Relaxed structures: Au4Ag3In2

Films of Au4Ag3In2 were cut with (001) or (100) faces. Each has the bulk's composition, and bare surfaces. Indices refer to the conventional cell of the ordered crystal (C2/m). The in-plane lattice was held at the bulk's, and all atoms relaxed.

Au4Ag3In2 (C2/m), relaxed in r2SCAN:
{"group": "C2/m", "cell": {"a": 9.199, "b": 4.156, "c": 8.944, "beta": 106.21}, "sites": [["Ag", "2a", 0, 0, 0], ["Ag", "4i", 0.1648, 0.5, 0.5529], ["Au", "4i", 0.0021, 0, 0.3353], ["Au", "4i", 0.1662, 0.5, 0.8894], ["In", "4i", 0.1686, 0.5, 0.2229]]}

Au4Ag3In2 (C2/m), relaxed in r2SCAN+SOC:
{"group": "C2/m", "cell": {"a": 9.201, "b": 4.146, "c": 8.918, "beta": 106.61}, "sites": [["Ag", "2a", 0, 0, 0], ["Ag", "4i", 0.1649, 0.5, 0.5528], ["Au", "4i", 0.0009, 0, 0.3348], ["Au", "4i", 0.1666, 0.5, 0.8897], ["In", "4i", 0.1679, 0.5, 0.2229]]}

The (001) surface of Au4Ag3In2 (C2/m), 8.4 Å film, relaxed in r2SCAN:
9
Lattice="5.0468 -0.0303 0 -1.6883 3.7974 0 0 0 20.5417" pbc="T T F"
Ag 3.993 1.775 6.668
Au 1.581 2.977 7.413
In 0.85 0.378 8.144
Au 3.304 1.469 9.509
Ag 0.892 2.671 10.271
Au 0.168 0.075 11.033
In 2.622 1.166 12.397
Au 0.203 2.364 13.129
Ag 2.838 3.536 13.874

The (001) surface of Au4Ag3In2 (C2/m), 8.4 Å film, relaxed in PBEsol:
9
Lattice="5.0443 -0.0002 0 -1.6652 3.7454 0 0 0 20.5417" pbc="T T F"
Ag 4.049 1.8 6.712
Au 1.643 2.973 7.487
In 0.879 0.391 8.202
Au 3.339 1.484 9.49
Ag 0.907 2.646 10.271
Au 0.141 0.063 11.052
In 2.601 1.156 12.339
Au 0.172 2.319 13.055
Ag 2.81 3.492 13.83

The (001) surface of Au4Ag3In2 (C2/m), 8.4 Å film, relaxed in r2SCAN+SOC:
9
Lattice="5.0461 -0.0252 0 -1.6844 3.7886 0 0 0 20.5417" pbc="T T F"
Ag 4.009 1.782 6.673
Au 1.612 2.985 7.46
In 0.869 0.386 8.146
Au 3.315 1.474 9.511
Ag 0.895 2.666 10.271
Au 0.158 0.07 11.031
In 2.604 1.158 12.396
Au 0.177 2.348 13.082
Ag 2.826 3.525 13.869

The (100) surface of Au4Ag3In2 (C2/m), 8.8 Å film, relaxed in r2SCAN:
18
Lattice="4.1558 0 0 0 8.9435 0 0 0 20.3374" pbc="T T F"
In 0 5.816 6.417
Ag 0 2.794 6.56
Au 0 8.771 6.834
Au 2.078 4.35 7.717
Au 2.078 1.423 7.906
Ag 2.078 7.291 7.889
Ag 0 3.013 9.398
Au 0 6.023 9.485
In 0 0.093 9.64
In 2.078 4.577 10.698
Ag 2.078 1.656 10.94
Au 2.078 7.59 10.853
Au 0 3.246 12.431
Ag 0 6.322 12.448
Au 0 0.32 12.62
Au 2.078 4.842 13.504
Ag 2.078 1.875 13.778
In 2.078 7.797 13.92

The (100) surface of Au4Ag3In2 (C2/m), 8.8 Å film, relaxed in PBEsol:
18
Lattice="4.0989 0 0 0 8.8481 0 0 0 20.3374" pbc="T T F"
In 0 5.879 6.473
Ag 0 2.902 6.604
Au 0 8.798 6.791
Au 2.049 4.416 7.8
Au 2.049 1.501 7.912
Ag 2.049 7.346 7.934
Ag 0 3 9.417
Au 0 5.973 9.472
In 0 0.102 9.594
In 2.049 4.518 10.743
Ag 2.049 1.62 10.92
Au 2.049 7.495 10.865
Au 0 3.118 12.425
Ag 0 6.122 12.403
Au 0 0.204 12.537
Au 2.049 4.67 13.546
Ag 2.049 1.718 13.733
In 2.049 7.588 13.865

The (100) surface of Au4Ag3In2 (C2/m), 8.8 Å film, relaxed in r2SCAN+SOC:
18
Lattice="4.1461 0 0 0 8.9181 0 0 0 20.3374" pbc="T T F"
In 0 5.825 6.45
Ag 0 2.808 6.558
Au 0 8.776 6.841
Au 2.073 4.355 7.73
Au 2.073 1.436 7.905
Ag 2.073 7.297 7.895
Ag 0 3.008 9.395
Au 0 6.013 9.494
In 0 0.096 9.64
In 2.073 4.56 10.698
Au 2.073 7.562 10.844
Ag 2.073 1.648 10.943
Au 0 3.22 12.433
Ag 0 6.277 12.442
Au 0 0.301 12.608
Au 2.073 4.798 13.496
Ag 2.073 1.848 13.779
In 2.073 7.749 13.888
